Computed properties of InGaS2 (I4/mcm)

This crystal was derived from InGaSe2 (P-6m2; itself made from GaSe by substitution) by replacing Se by S, then relaxing it anew from a structure of space group P4/ncc.

Structure relaxed by rev-vdW-DF2 in the program VASP.

Computing times, on virtual CPUs of a shared server
Method | k-points | One run
rev-vdW-DF2 (VASP) | 4×4×5 | 3.1 min on 6 CPUs
One run is the wall time to compute the 16-atom cell from scratch, at fixed geometry with those k-points, plus any analysis of its bands, orbitals and charges, which differs between methods.

The cell relaxed into a higher symmetry, space group 140. The density of states is a broadened average over interpolated bands, and can be 20% or more from the value at the Fermi level itself. The orbitals' densities at the program's own Fermi level add up to more than the rev-vdW-DF2 density of states. Two such values in three are over 10% too low, and some by half. The formation energy's elemental references include the S8 molecule.

Tetragonal, I4/mcm (No. 140), with a = 7.870 Å, c = 5.961 Å
Ga 4b (0, 1/2, 1/4)
S 8h (0.342, 0.158, 0)
In 4c (0, 0, 0)

Formation energy (eV/atom): rev-vdW-DF2 gives −0.679
Volume per atom (Å³): rev-vdW-DF2 gives 23.07
Density of states within 0.4 eV of E_F (states/eV per atom): rev-vdW-DF2 gives 0.09

It has no band gap in rev-vdW-DF2, and the states at the Fermi level are mainly In s, S p and In p.